Relaxed structures: InTaO4

Biaxial strain was applied to InTaO4 in the (010) plane. Positive strain is tensile. The atoms and the rest of the lattice relaxed, so that the only stress is the imposed one.

InTaO4 (P2/c), relaxed in r2SCAN (VASP):
{"group": "P2/c", "cell": {"a": 4.848, "b": 5.811, "c": 5.179, "beta": 91.3}, "sites": [["In", "2e", 0, 0.177, 0.75], ["O", "4g", 0.2404, 0.1201, 0.0993], ["O", "4g", 0.2856, 0.397, 0.5636], ["Ta", "2f", 0.5, 0.3271, 0.25]]}

InTaO4 (P2/c), relaxed in mBEEF (VASP):
{"group": "P2/c", "cell": {"a": 4.851, "b": 5.823, "c": 5.169, "beta": 91.27}, "sites": [["In", "2e", 0, 0.1782, 0.75], ["O", "4g", 0.2407, 0.1222, 0.1006], ["O", "4g", 0.2874, 0.3962, 0.5625], ["Ta", "2f", 0.5, 0.3261, 0.25]]}

InTaO4 (P2/c), relaxed in WC (SIESTA):
{"group": "P2/c", "cell": {"a": 4.868, "b": 5.815, "c": 5.17, "beta": 91.43}, "sites": [["In", "2e", 0, 0.1814, 0.75], ["O", "4g", 0.242, 0.118, 0.1002], ["O", "4g", 0.2863, 0.4012, 0.5612], ["Ta", "2f", 0.5, 0.326, 0.25]]}

InTaO4 (P2/c), -2% biaxial strain in the (010) plane, relaxed in r2SCAN (VASP):
{"group": "P2/c", "cell": {"a": 4.752, "b": 5.937, "c": 5.076, "beta": 91.3}, "sites": [["In", "2e", 0, 0.1761, 0.75], ["O", "4g", 0.242, 0.1194, 0.0997], ["O", "4g", 0.281, 0.4002, 0.5651], ["Ta", "2f", 0.5, 0.3279, 0.25]]}

InTaO4 (P2/c), -2% biaxial strain in the (010) plane, relaxed in PBEsol (VASP):
{"group": "P2/c", "cell": {"a": 4.744, "b": 5.937, "c": 5.066, "beta": 91.26}, "sites": [["In", "2e", 0, 0.1756, 0.75], ["O", "4g", 0.2421, 0.1193, 0.1], ["O", "4g", 0.2808, 0.4011, 0.5658], ["Ta", "2f", 0.5, 0.3291, 0.25]]}

InTaO4 (P2/c), -1% biaxial strain in the (010) plane, relaxed in r2SCAN (VASP):
{"group": "P2/c", "cell": {"a": 4.8, "b": 5.873, "c": 5.127, "beta": 91.3}, "sites": [["In", "2e", 0, 0.1766, 0.75], ["O", "4g", 0.2412, 0.1197, 0.0994], ["O", "4g", 0.2833, 0.3987, 0.5643], ["Ta", "2f", 0.5, 0.3274, 0.25]]}

InTaO4 (P2/c), -1% biaxial strain in the (010) plane, relaxed in PBEsol (VASP):
{"group": "P2/c", "cell": {"a": 4.792, "b": 5.871, "c": 5.118, "beta": 91.26}, "sites": [["In", "2e", 0, 0.176, 0.75], ["O", "4g", 0.2411, 0.1196, 0.0996], ["O", "4g", 0.2832, 0.3994, 0.565], ["Ta", "2f", 0.5, 0.3286, 0.25]]}

InTaO4 (P2/c), +1% biaxial strain in the (010) plane, relaxed in r2SCAN (VASP):
{"group": "P2/c", "cell": {"a": 4.897, "b": 5.752, "c": 5.231, "beta": 91.3}, "sites": [["In", "2e", 0, 0.1772, 0.75], ["O", "4g", 0.2395, 0.1208, 0.0994], ["O", "4g", 0.2879, 0.3952, 0.563], ["Ta", "2f", 0.5, 0.3269, 0.25]]}

InTaO4 (P2/c), +1% biaxial strain in the (010) plane, relaxed in PBEsol (VASP):
{"group": "P2/c", "cell": {"a": 4.889, "b": 5.749, "c": 5.221, "beta": 91.26}, "sites": [["In", "2e", 0, 0.1763, 0.75], ["O", "4g", 0.2393, 0.121, 0.0996], ["O", "4g", 0.2881, 0.3956, 0.5638], ["Ta", "2f", 0.5, 0.3282, 0.25]]}

InTaO4 (P2/c), +2% biaxial strain in the (010) plane, relaxed in r2SCAN (VASP):
{"group": "P2/c", "cell": {"a": 4.945, "b": 5.696, "c": 5.283, "beta": 91.3}, "sites": [["In", "2e", 0, 0.1771, 0.75], ["O", "4g", 0.2387, 0.1216, 0.0999], ["O", "4g", 0.2902, 0.3934, 0.5625], ["Ta", "2f", 0.5, 0.327, 0.25]]}

InTaO4 (P2/c), +2% biaxial strain in the (010) plane, relaxed in PBEsol (VASP):
{"group": "P2/c", "cell": {"a": 4.937, "b": 5.692, "c": 5.273, "beta": 91.26}, "sites": [["In", "2e", 0, 0.1762, 0.75], ["O", "4g", 0.2384, 0.1219, 0.0999], ["O", "4g", 0.2906, 0.3935, 0.5634], ["Ta", "2f", 0.5, 0.3284, 0.25]]}

InTaO4 (P2/c), +2% biaxial strain in the (010) plane, relaxed in mBEEF (VASP):
{"group": "P2/c", "cell": {"a": 4.945, "b": 5.711, "c": 5.272, "beta": 91.27}, "sites": [["In", "2e", 0, 0.1759, 0.75], ["O", "4g", 0.2393, 0.1243, 0.1015], ["O", "4g", 0.2919, 0.392, 0.5621], ["Ta", "2f", 0.5, 0.3273, 0.25]]}

InTaO4 (P2/c), +2% biaxial strain in the (010) plane, relaxed in WC (SIESTA):
{"group": "P2/c", "cell": {"a": 4.965, "b": 5.697, "c": 5.274, "beta": 91.43}, "sites": [["In", "2e", 0, 0.1817, 0.75], ["O", "4g", 0.2402, 0.1195, 0.1007], ["O", "4g", 0.2912, 0.3971, 0.5604], ["Ta", "2f", 0.5, 0.3258, 0.25]]}

InTaO4 (P2/c), +2% biaxial strain in the (010) plane, other dimensions held, relaxed in r2SCAN (VASP):
{"group": "P2/c", "cell": {"a": 4.945, "b": 5.811, "c": 5.283, "beta": 91.3}, "sites": [["In", "2e", 0, 0.175, 0.75], ["O", "4g", 0.2389, 0.1248, 0.1011], ["O", "4g", 0.2909, 0.3929, 0.5639], ["Ta", "2f", 0.5, 0.3291, 0.25]]}

InTaO4 (P2/c), +2% biaxial strain in the (010) plane, other dimensions held, relaxed in PBEsol (VASP):
{"group": "P2/c", "cell": {"a": 4.937, "b": 5.808, "c": 5.273, "beta": 91.26}, "sites": [["In", "2e", 0, 0.174, 0.75], ["O", "4g", 0.2386, 0.1253, 0.1013], ["O", "4g", 0.2914, 0.3932, 0.5648], ["Ta", "2f", 0.5, 0.3306, 0.25]]}
